Crystal record: Fe6CoPt2Rh (P4mm)

Fe6CoPt2Rh was modelled from Fe6CoPt2Ni (P4mm; itself made from Fe3Ni2 by substitution) by replacing Ni by Rh.

We optimised the atoms and lattice with plane-wave PBEsol in VASP, keeping the symmetry. We then ran r2SCAN (VASP) and MGGAC (VASP) on the result. For comparison we relaxed it with the machine-learned potential SevenNet-0.

Computing times, on virtual CPUs of a shared Intel Xeon server
Method | k-points | One run
PBEsol (VASP) | 12×12×2 | 3.2 min on 16 CPUs
r2SCAN (VASP) | 12×12×2 | 9.2 min on 16 CPUs
MGGAC (VASP) | 12×12×2 | 7.3 min on 12 CPUs
SevenNet-0 | n/a | under 1 s on 1 CPU
One run is the wall time to compute the 10-atom cell from scratch, at fixed geometry with those k-points, plus any analysis of its bands, orbitals and charges, which differs between methods.

MGGAC is a meta-GGA whose exchange comes from a model hole and depends on the kinetic energy density alone. The density of states is a broadened average over interpolated bands, and can be 20% or more from the value at the Fermi level itself. The spins were started parallel, and another order may lie lower.

{"space_group": "P4mm (No. 99)", "abc_angstrom": [2.733, 2.733, 16.496], "angles": [90, 90, 90], "sites": [["Fe", "1a", 0, 0, 0.9216], ["Fe", "1a", 0, 0, 0.0969], ["Fe", "1a", 0, 0, 0.2729], ["Fe", "1a", 0, 0, 0.4936], ["Fe", "1a", 0, 0, 0.7145], ["Fe", "1b", 0.5, 0.5, 0.009], ["Co", "1b", 0.5, 0.5, 0.1837], ["Rh", "1b", 0.5, 0.5, 0.8218], ["Pt", "1b", 0.5, 0.5, 0.3824], ["Pt", "1b", 0.5, 0.5, 0.6037]]}

Property | Method and value
Formation energy (eV/atom) | PBEsol gives −0.059, SevenNet-0 gives −0.129
Spin moment per atom (μB) | PBEsol gives 1.89, r2SCAN gives 2.10, MGGAC gives 2.13
Volume per atom (Å³) | PBEsol gives 12.32, SevenNet-0 gives 12.75
Bulk modulus (GPa) | SevenNet-0 gives 55
Density of states at E_F (states/eV per atom) | PBEsol gives 0.97, r2SCAN gives 0.58, MGGAC gives 0.57

It has no band gap in PBEsol, and the states at the Fermi level are mainly Fe d.

At 0 K, SevenNet-0 finds no imaginary vibration at the zone centre.